Relaxed structures: SnGe5SeTe5

In SnGe5SeTe5, one Ge atom in 10 (site 4 of 5) was replaced by Ga, Au or Bi. All runs used one cell of 24 atoms, in which the atoms and the lattice relaxed.

SnGe5SeTe5 (P1), relaxed in PBEsol:
24
Lattice="0.0046 -8.3435 0.0005 2.4225 -4.1727 -6.8138 8.7304 -2.0911 6.9055" pbc="T T T"
Te 3.876 -10.439 -5.068
Te 3.874 -6.267 -5.068
Ge 4.827 -8.339 -3.409
Ge 4.825 -4.167 -3.409
Te 6.356 -10.438 -1.598
Te 2.627 -8.35 -1.61
Te 6.354 -6.266 -1.599
Te 2.624 -4.178 -1.61
Ge 3.647 -6.253 -0.009
Ge 3.645 -2.081 -0.009
Ge 10.9 -10.431 0.124
Ge 7.345 -8.338 0.051
Ge 10.898 -6.259 0.124
Ge 7.343 -4.166 0.051
Se 8.797 -10.442 1.697
Se 8.795 -6.27 1.697
Te 5.109 -8.353 1.812
Te 5.106 -4.181 1.812
Sn 9.791 -8.344 3.332
Sn 9.789 -4.172 3.332
Ge 6.095 -6.253 3.433
Ge 6.092 -2.082 3.433
Te 7.524 -8.358 5.297
Te 7.522 -4.186 5.297

SnGe5SeTe5 (P1), relaxed in HSE06:
24
Lattice="0.0031 -8.3799 -0.0017 2.4485 -4.1922 -6.8354 9.1587 -2.0966 7.0439" pbc="T T T"
Te 4.012 -10.481 -5.052
Te 4.011 -6.291 -5.051
Ge 4.952 -8.38 -3.403
Ge 4.951 -4.19 -3.402
Te 2.78 -8.384 -1.594
Te 2.779 -4.195 -1.593
Te 6.634 -10.478 -1.533
Te 6.633 -6.289 -1.532
Ge 3.753 -6.281 0.033
Ge 3.751 -2.091 0.033
Ge 7.6 -8.377 0.11
Ge 7.598 -4.187 0.111
Ge 11.274 -10.478 0.219
Ge 11.272 -6.289 0.22
Se 9.252 -10.481 1.825
Se 9.251 -6.291 1.826
Te 5.358 -8.386 1.877
Te 5.357 -4.196 1.878
Sn 10.215 -8.378 3.467
Ge 6.317 -6.283 3.513
Sn 10.214 -4.188 3.468
Ge 6.316 -2.093 3.514
Te 7.901 -8.387 5.403
Te 7.899 -4.197 5.404

Ga substituting for Ge (site 4 of 5) in SnGe5SeTe5 (P1), 1 in 10, relaxed in PBEsol:
24
Lattice="-0.0019 -8.2947 0.0039 2.4068 -4.1436 -6.7933 8.6828 -2.0748 6.8871" pbc="T T T"
Te 3.815 -10.374 -5.056
Te 3.819 -6.228 -5.063
Ge 4.779 -8.287 -3.418
Ga 4.873 -4.152 -3.352
Te 6.294 -10.372 -1.594
Te 2.579 -8.295 -1.606
Te 6.31 -6.222 -1.601
Te 2.561 -4.145 -1.603
Ge 3.605 -6.197 -0.003
Ge 7.308 -4.136 0.047
Ge 3.609 -2.075 -0.009
Ge 7.305 -8.291 0.06
Ge 10.844 -6.219 0.113
Ge 10.96 -10.364 0.151
Se 8.742 -10.367 1.694
Se 8.723 -6.228 1.695
Te 5.061 -8.306 1.811
Te 5.064 -4.141 1.806
Sn 9.738 -8.289 3.328
Sn 9.732 -4.138 3.326
Ge 6.066 -6.217 3.419
Ge 6.102 -2.063 3.433
Te 7.474 -8.29 5.283
Te 7.466 -4.17 5.281

Ga substituting for Ge (site 4 of 5) in SnGe5SeTe5 (P1), 1 in 10, relaxed in HSE06:
24
Lattice="0.0002 -8.3232 -0.0079 2.4225 -4.1682 -6.8179 9.156 -2.0744 7.0519" pbc="T T T"
Te 3.95 -10.395 -5.038
Te 3.962 -6.267 -5.048
Ge 4.902 -8.328 -3.421
Ga 5.006 -4.175 -3.356
Te 2.737 -8.328 -1.592
Te 2.729 -4.159 -1.567
Te 6.601 -10.417 -1.524
Te 6.608 -6.219 -1.521
Ge 3.71 -6.224 0.033
Ge 3.718 -2.103 0.032
Ge 7.577 -8.32 0.104
Ge 7.593 -4.158 0.123
Ge 11.246 -6.248 0.233
Ge 11.332 -10.406 0.267
Se 9.245 -10.392 1.846
Se 9.219 -6.245 1.842
Te 5.346 -8.322 1.895
Te 5.346 -4.159 1.887
Sn 10.212 -8.318 3.474
Ge 6.322 -6.243 3.514
Sn 10.198 -4.158 3.481
Ge 6.338 -2.076 3.526
Te 7.9 -8.316 5.411
Te 7.879 -4.162 5.424

Au substituting for Ge (site 4 of 5) in SnGe5SeTe5 (P1), 1 in 10, relaxed in PBEsol:
24
Lattice="-0.0148 -8.2523 -0.0178 2.4198 -4.1364 -6.7877 8.6237 -2.0318 6.8188" pbc="T T T"
Te 3.848 -10.339 -5.054
Te 3.832 -6.196 -5.072
Ge 4.806 -8.263 -3.426
Au 4.725 -4.148 -3.331
Te 6.246 -10.342 -1.676
Te 2.579 -8.243 -1.655
Te 6.251 -6.107 -1.713
Te 2.496 -4.132 -1.585
Ge 7.217 -8.223 -0.012
Ge 3.609 -6.161 -0.013
Ge 7.317 -4.123 0.033
Ge 3.586 -2.089 -0.018
Ge 10.987 -10.282 0.104
Ge 10.816 -6.176 0.066
Se 8.647 -10.297 1.611
Se 8.675 -6.167 1.604
Te 5.061 -4.102 1.75
Te 5 -8.232 1.75
Sn 9.678 -8.255 3.24
Sn 9.687 -4.09 3.265
Ge 6.103 -10.28 3.386
Ge 6.024 -6.178 3.395
Te 7.432 -8.216 5.188
Te 7.418 -4.1 5.209

Au substituting for Ge (site 4 of 5) in SnGe5SeTe5 (P1), 1 in 10, relaxed in HSE06 (doubtful: this method may have relaxed the cell to another structure than the given one):
24
Lattice="0.002 -8.2934 -0.0027 2.4445 -4.1494 -6.8529 9.177 -2.0736 7.0717" pbc="T T T"
Te 4.041 -10.278 -5.11
Te 4.032 -6.302 -5.104
Au 4.308 -4.135 -3.535
Ge 5.002 -8.291 -3.44
Te 2.809 -8.3 -1.609
Te 6.648 -10.394 -1.544
Te 6.658 -6.203 -1.537
Te 2.688 -4.145 -1.43
Ge 7.62 -8.294 0.093
Ge 3.76 -6.209 0.055
Ge 7.659 -4.148 0.094
Ge 3.745 -2.086 0.05
Ge 11.335 -6.23 0.232
Ge 11.361 -10.371 0.259
Se 9.308 -6.233 1.841
Se 9.303 -10.363 1.877
Te 5.404 -8.296 1.897
Te 5.408 -4.148 1.889
Sn 10.287 -8.293 3.485
Ge 6.334 -6.233 3.537
Sn 10.289 -4.153 3.492
Ge 6.355 -2.064 3.553
Te 7.953 -8.306 5.421
Te 7.966 -4.137 5.427

Bi substituting for Ge (site 4 of 5) in SnGe5SeTe5 (P1), 1 in 10, relaxed in PBEsol:
24
Lattice="0.0065 -8.3532 0.024 2.4272 -4.1589 -6.8389 8.8337 -2.1155 6.9811" pbc="T T T"
Te 3.83 -10.347 -5.16
Te 3.817 -6.351 -5.18
Ge 4.833 -8.325 -3.425
Bi 4.928 -4.188 -3.365
Te 2.646 -8.353 -1.598
Te 6.463 -10.389 -1.517
Te 6.46 -6.33 -1.513
Te 2.532 -4.189 -1.51
Ge 3.682 -10.414 0.022
Ge 3.712 -6.272 0.035
Ge 10.969 -6.245 0.135
Ge 7.403 -4.164 0.101
Ge 10.956 -10.476 0.181
Ge 7.583 -8.363 0.181
Se 8.882 -6.278 1.75
Se 8.853 -10.453 1.784
Te 5.251 -8.381 1.832
Te 5.146 -4.192 1.84
Sn 9.927 -12.534 3.433
Sn 9.869 -8.353 3.417
Ge 6.175 -6.238 3.47
Ge 6.204 -2.129 3.502
Te 7.567 -8.395 5.342
Te 7.61 -4.207 5.336

Bi substituting for Ge (site 4 of 5) in SnGe5SeTe5 (P1), 1 in 10, relaxed in HSE06:
24
Lattice="0.0096 -8.3442 -0.001 2.4264 -4.1759 -6.8708 9.2875 -2.0946 7.1579" pbc="T T T"
Te 3.939 -10.331 -5.143
Te 3.937 -6.342 -5.147
Ge 4.944 -8.341 -3.42
Bi 5.1 -4.22 -3.379
Te 2.77 -8.347 -1.594
Te 6.717 -10.405 -1.454
Te 2.697 -4.159 -1.494
Te 6.728 -6.299 -1.436
Ge 3.799 -6.284 0.043
Ge 3.766 -2.08 0.048
Ge 7.861 -8.393 0.199
Ge 7.663 -4.176 0.188
Ge 11.386 -10.479 0.274
Ge 11.338 -6.246 0.277
Se 9.322 -10.415 1.919
Te 5.513 -8.34 1.928
Se 9.309 -6.264 1.898
Te 5.4 -4.174 1.933
Sn 10.351 -4.19 3.542
Sn 10.292 -8.344 3.56
Ge 6.406 -6.242 3.577
Ge 6.442 -2.134 3.589
Te 7.969 -8.351 5.481
Te 8.005 -4.152 5.491
